Relaxed structures: Sc2Mn2Ga2C

Biaxial strain was applied to Sc2Mn2Ga2C in the (001) plane. Positive strain is tensile. Indices refer to the conventional cell of the ordered crystal (C2/m). The atoms and the rest of the lattice relaxed, so that the only stress is the imposed one.

Sc2Mn2Ga2C (C2/m), relaxed in PBEsol (VASP):
{"group": "C2/m", "cell": {"a": 10.329, "b": 3.283, "c": 6.944, "beta": 122.85}, "sites": [["C", "2a", 0, 0, 0], ["Ga", "4i", 0.1384, 0, 0.6571], ["Mn", "4i", 0.1946, 0, 0.0569], ["Sc", "4i", 0.0647, 0.5, 0.2689]]}

Sc2Mn2Ga2C (C2/m), -1.6% biaxial strain in the (001) plane, relaxed in r2SCAN (VASP):
{"group": "C2/m", "cell": {"a": 10.24, "b": 3.258, "c": 7.025, "beta": 122.43}, "sites": [["C", "2a", 0, 0, 0], ["Ga", "4i", 0.1382, 0, 0.6562], ["Mn", "4i", 0.1953, 0, 0.0568], ["Sc", "4i", 0.0652, 0.5, 0.2689]]}

Sc2Mn2Ga2C (C2/m), -1.6% biaxial strain in the (001) plane, relaxed in PBEsol (VASP):
{"group": "C2/m", "cell": {"a": 10.163, "b": 3.231, "c": 6.961, "beta": 121.98}, "sites": [["C", "2a", 0, 0, 0], ["Ga", "4i", 0.1384, 0, 0.6546], ["Mn", "4i", 0.1958, 0, 0.0562], ["Sc", "4i", 0.064, 0.5, 0.2673]]}
